Relaxed structures: CdHgSeTe

One point defect at a time was put into CdHgSeTe: Se vacancy; Hg-on-Se antisite; Te vacancy. The perfect cell has 36 atoms. Its lattice was held, and the atoms relaxed.

A neutral Se vacancy in CdHgSeTe (P3m1), 36-atom cell, relaxed in PBEsol (VASP):
{"group": "R3m", "cell": {"a": 13.384, "c": 21.901}, "sites": [["Cd", "9b", 0.2044, 0.4088, 0.7172], ["Cd", "9b", 0.2219, 0.1109, 0.7237], ["Cd", "9b", 0.2221, 0.4442, 0.0472], ["Hg", "3a", 0, 0, 0.2224], ["Hg", "3a", 0, 0, 0.5629], ["Hg", "3a", 0, 0, 0.977], ["Hg", "18c", 0.0126, 0.3359, 0.5507], ["Se", "3a", 0, 0, 0.344], ["Se", "3a", 0, 0, 0.6832], ["Se", "18c", 0.0006, 0.34, 0.0099], ["Te", "9b", 0.1871, 0.0935, 0.853], ["Te", "9b", 0.2198, 0.1099, 0.5096], ["Te", "9b", 0.2215, 0.4429, 0.843]]}

A neutral Hg-on-Se antisite in CdHgSeTe (P3m1), 36-atom cell, spin-polarized, relaxed in PBEsol (VASP):
{"group": "R3m", "cell": {"a": 13.384, "c": 21.901}, "sites": [["Cd", "9b", 0.2161, 0.4322, 0.7122], ["Cd", "9b", 0.2187, 0.1093, 0.3843], ["Cd", "9b", 0.2211, 0.4422, 0.3875], ["Hg", "3a", 0, 0, 0.0122], ["Hg", "3a", 0, 0, 0.2242], ["Hg", "3a", 0, 0, 0.5693], ["Hg", "3a", 0, 0, 0.8711], ["Hg", "18c", 0.0041, 0.328, 0.2285], ["Se", "3a", 0, 0, 0.346], ["Se", "3a", 0, 0, 0.6894], ["Se", "18c", 0.0029, 0.3392, 0.0162], ["Te", "9b", 0.2169, 0.1084, 0.5135], ["Te", "9b", 0.2176, 0.4351, 0.5168], ["Te", "9b", 0.222, 0.444, 0.8422]]}

A neutral Te vacancy in CdHgSeTe (P3m1), 36-atom cell, relaxed in PBEsol (VASP):
{"group": "R3m", "cell": {"a": 13.384, "c": 21.901}, "sites": [["Cd", "3a", 0, 0, 0.2808], ["Cd", "3a", 0, 0, 0.6047], ["Cd", "3a", 0, 0, 0.9069], ["Cd", "18c", 0.0028, 0.335, 0.9421], ["Hg", "9b", 0.0752, 0.1504, 0.1161], ["Hg", "9b", 0.1025, 0.5513, 0.4402], ["Hg", "9b", 0.1051, 0.5526, 0.1181], ["Se", "9b", 0.1079, 0.5539, 0.5666], ["Se", "9b", 0.1083, 0.5541, 0.2406], ["Se", "9b", 0.1089, 0.2178, 0.239], ["Te", "3a", 0, 0, 0.4085], ["Te", "3a", 0, 0, 0.7356], ["Te", "18c", 0.0104, 0.3559, 0.7385]]}
